Ti4Ru5Si (P4/mmm)

The starting structure is a calculated one from the Alexandria database (agm006110681).

r2SCAN: meta-GGA DFT (our DFT code), gave the structure
PBEsol: plane-wave DFT (our DFT code), relaxed for itself
PET-OMAD-S: machine-learned potential, relaxed for itself

Computing times, on virtual CPUs of a shared AMD EPYC server
Method | k-points | One run
r2SCAN (our DFT code) | 10×10×2 | 44 s on 1 CPU
r2SCAN (VASP) | 10×10×2 | not given
PBEsol (our DFT code) | 10×10×2 | 22 s on 1 CPU
SCAN+rVV10 (VASP) | 10×10×2 | not given
r2SCAN+SOC (our DFT code) | 10×10×2 | 55 s on 2 CPUs
HSE06 (our DFT code) | 10×10×2 | 55 s on 6 CPUs
PET-OMAD-S | n/a | under 1 s on 1 CPU
One run is the wall time to compute the 10-atom cell from scratch, at fixed geometry with those k-points, plus any analysis of its bands, orbitals and charges, which differs between methods.

The density of states is a broadened average over interpolated bands, and can be 20% or more from the value at the Fermi level itself.

Formation energy (eV/atom): r2SCAN gives −0.832, PBEsol gives −0.768, PET-OMAD-S gives −0.773
Volume per atom (Å³): r2SCAN gives 13.98, PBEsol gives 13.75, PET-OMAD-S gives 13.71
Bulk modulus (GPa): PBEsol gives 244, PET-OMAD-S gives 220
Density of states at E_F (states/eV per atom): r2SCAN gives 0.16, PBEsol gives 0.19
Shear modulus (GPa): PBEsol gives 119, PET-OMAD-S gives 115
Debye temperature from elasticity (K): PBEsol gives 511, PET-OMAD-S gives 501
Highest phonon at Γ (cm⁻¹): PBEsol gives 411, PET-OMAD-S gives 428

It has no band gap in r2SCAN, and the states at the Fermi level are mainly Ti d and Ru d. It has none in HSE06 either.

At 0 K, PBEsol finds no imaginary vibration at the zone centre.

The crystal is tetragonal (P4/mmm). Its primitive cell in POSCAR format:
Ti4Ru5Si
1.0
3.0412 0 0
0 3.0412 0
0 0 15.1173
Si Ti Ru
1 4 5
Direct
0 0 0.5
0 0 0.1015
0 0 0.8985
0 0 0.3051
0 0 0.6949
0.5 0.5 0
0.5 0.5 0.2038
0.5 0.5 0.7962
0.5 0.5 0.4074
0.5 0.5 0.5926